Relaxed structures: Sr2Pd2Ga

The outermost plane of Sr on both faces of a (100) film of Sr2Pd2Ga was replaced by Ca, Ba or Eu. The film has 20 atoms in its cell. They relaxed, at the in-plane lattice that an earlier step gave it.

A (100) film of Sr2Pd2Ga, about 10 Å thick (on the ordered crystal's own axes), relaxed in PBEsol:
20
Lattice="7.9954 0 0 0 5.9385 0 0 0 20.8312" pbc="T T F"
Sr 1.831 1.967 6.262
Sr 5.829 3.971 6.262
Pd 4.814 0.845 6.905
Pd 0.816 5.093 6.905
Ga 7.071 0.678 7.956
Ga 3.074 5.26 7.956
Pd 1.32 0.8 9.221
Pd 5.318 5.138 9.221
Sr 4.177 2.246 9.383
Sr 0.179 3.692 9.383
Sr 7.055 0.723 11.448
Sr 3.057 5.216 11.448
Pd 1.916 2.169 11.611
Pd 5.914 3.769 11.611
Ga 4.16 2.291 12.875
Ga 0.162 3.648 12.875
Pd 6.418 2.124 13.926
Pd 2.42 3.815 13.926
Sr 1.405 1.002 14.57
Sr 5.403 4.937 14.57

A (100) film of Sr2Pd2Ga, about 10 Å thick (on the ordered crystal's own axes), relaxed in r2SCAN:
20
Lattice="7.9954 0 0 0 5.9385 0 0 0 20.8312" pbc="T T F"
Sr 1.805 1.952 6.141
Sr 5.803 3.987 6.141
Pd 4.811 0.849 6.833
Pd 0.813 5.089 6.833
Ga 7.067 0.675 7.91
Ga 3.07 5.263 7.91
Pd 1.315 0.785 9.199
Pd 5.313 5.154 9.199
Sr 4.172 2.25 9.345
Sr 0.175 3.689 9.345
Sr 7.059 0.719 11.486
Sr 3.061 5.219 11.486
Pd 1.921 2.184 11.632
Pd 5.919 3.754 11.632
Ga 4.164 2.294 12.922
Ga 0.166 3.645 12.922
Pd 6.421 2.12 13.998
Pd 2.423 3.819 13.998
Sr 1.431 1.017 14.691
Sr 5.429 4.921 14.691

A (100) film of Sr2Pd2Ga, about 10 Å thick (on the ordered crystal's own axes), with Ca for the outermost Sr, relaxed in PBEsol:
20
Lattice="7.9954 0 0 0 5.9385 0 0 0 21.309" pbc="T T F"
Ca 1.837 1.958 6.715
Ca 5.835 3.98 6.715
Pd 4.789 0.848 7.157
Pd 0.791 5.09 7.157
Ga 7.061 0.703 8.179
Ga 3.063 5.236 8.179
Pd 1.323 0.82 9.443
Pd 5.321 5.119 9.443
Sr 4.183 2.235 9.633
Sr 0.185 3.703 9.633
Sr 7.049 0.734 11.677
Sr 3.051 5.204 11.677
Pd 1.913 2.15 11.866
Pd 5.911 3.789 11.866
Ga 4.171 2.266 13.13
Ga 0.173 3.672 13.13
Pd 6.442 2.121 14.152
Pd 2.445 3.817 14.152
Ca 1.399 1.011 14.594
Ca 5.397 4.927 14.594

A (100) film of Sr2Pd2Ga, about 10 Å thick (on the ordered crystal's own axes), with Ca for the outermost Sr, relaxed in r2SCAN:
20
Lattice="7.9954 0 0 0 5.9385 0 0 0 21.309" pbc="T T F"
Ca 1.812 1.954 6.618
Ca 5.81 3.985 6.618
Pd 4.781 0.847 7.08
Pd 0.783 5.092 7.08
Ga 7.052 0.704 8.132
Ga 3.055 5.235 8.132
Pd 1.316 0.81 9.418
Pd 5.314 5.129 9.418
Sr 4.179 2.23 9.596
Sr 0.181 3.708 9.596
Sr 7.053 0.739 11.713
Sr 3.055 5.199 11.713
Pd 1.92 2.16 11.891
Pd 5.918 3.779 11.891
Ga 4.179 2.265 13.177
Ga 0.182 3.673 13.177
Pd 6.451 2.122 14.229
Pd 2.453 3.816 14.229
Ca 1.424 1.016 14.691
Ca 5.422 4.923 14.691

A (100) film of Sr2Pd2Ga, about 10 Å thick (on the ordered crystal's own axes), with Ba for the outermost Sr, relaxed in PBEsol:
20
Lattice="7.9954 0 0 0 5.9385 0 0 0 21.309" pbc="T T F"
Ba 1.789 1.906 6.324
Ba 5.787 4.033 6.324
Pd 4.827 0.85 7.133
Pd 0.829 5.088 7.133
Ga 7.076 0.665 8.211
Ga 3.079 5.274 8.211
Pd 1.317 0.794 9.471
Pd 5.314 5.145 9.471
Sr 4.171 2.249 9.615
Sr 0.173 3.689 9.615
Sr 7.061 0.72 11.694
Sr 3.063 5.219 11.694
Pd 1.92 2.176 11.838
Pd 5.917 3.763 11.838
Ga 4.155 2.305 13.098
Ga 0.157 3.634 13.098
Pd 6.405 2.119 14.176
Pd 2.407 3.82 14.176
Ba 1.447 1.063 14.985
Ba 5.445 4.875 14.985

A (100) film of Sr2Pd2Ga, about 10 Å thick (on the ordered crystal's own axes), with Ba for the outermost Sr, relaxed in r2SCAN:
20
Lattice="7.9954 0 0 0 5.9385 0 0 0 21.309" pbc="T T F"
Ba 1.762 1.881 6.166
Ba 5.76 4.058 6.166
Pd 4.831 0.852 7.064
Pd 0.834 5.086 7.064
Ga 7.076 0.657 8.169
Ga 3.079 5.281 8.169
Pd 1.312 0.773 9.457
Pd 5.31 5.165 9.457
Sr 4.166 2.26 9.572
Sr 0.169 3.679 9.572
Sr 7.065 0.709 11.737
Sr 3.067 5.229 11.737
Pd 1.924 2.196 11.852
Pd 5.921 3.743 11.852
Ga 4.155 2.312 13.14
Ga 0.158 3.627 13.14
Pd 6.4 2.117 14.245
Pd 2.402 3.821 14.245
Ba 1.474 1.088 15.143
Ba 5.472 4.85 15.143

A (100) film of Sr2Pd2Ga, about 10 Å thick (on the ordered crystal's own axes), with Eu for the outermost Sr, spin-polarized, relaxed in PBEsol:
20
Lattice="7.9954 0 0 0 5.9385 0 0 0 21.309" pbc="T T F"
Eu 1.817 1.957 6.672
Eu 5.814 3.982 6.672
Pd 4.765 0.862 7.142
Pd 0.767 5.076 7.142
Ga 7.049 0.722 8.17
Ga 3.051 5.216 8.17
Pd 1.319 0.827 9.434
Pd 5.317 5.111 9.434
Sr 4.181 2.218 9.653
Sr 0.183 3.721 9.653
Sr 7.051 0.751 11.656
Sr 3.053 5.187 11.656
Pd 1.917 2.142 11.875
Pd 5.915 3.796 11.875
Ga 4.183 2.247 13.139
Ga 0.185 3.691 13.139
Pd 6.467 2.107 14.167
Pd 2.469 3.831 14.167
Eu 1.42 1.013 14.637
Eu 5.417 4.926 14.637

A (100) film of Sr2Pd2Ga, about 10 Å thick (on the ordered crystal's own axes), with Eu for the outermost Sr, spin-polarized, relaxed in r2SCAN:
20
Lattice="7.9954 0 0 0 5.9385 0 0 0 21.309" pbc="T T F"
Eu 1.795 1.951 6.532
Eu 5.793 3.987 6.532
Pd 4.766 0.855 7.066
Pd 0.768 5.084 7.066
Ga 7.043 0.719 8.133
Ga 3.045 5.22 8.133
Pd 1.311 0.812 9.415
Pd 5.308 5.127 9.415
Sr 4.176 2.22 9.61
Sr 0.178 3.719 9.61
Sr 7.056 0.749 11.699
Sr 3.058 5.189 11.699
Pd 1.925 2.158 11.894
Pd 5.923 3.781 11.894
Ga 4.189 2.251 13.176
Ga 0.191 3.688 13.176
Pd 6.466 2.115 14.243
Pd 2.468 3.824 14.243
Eu 1.441 1.018 14.777
Eu 5.439 4.92 14.777
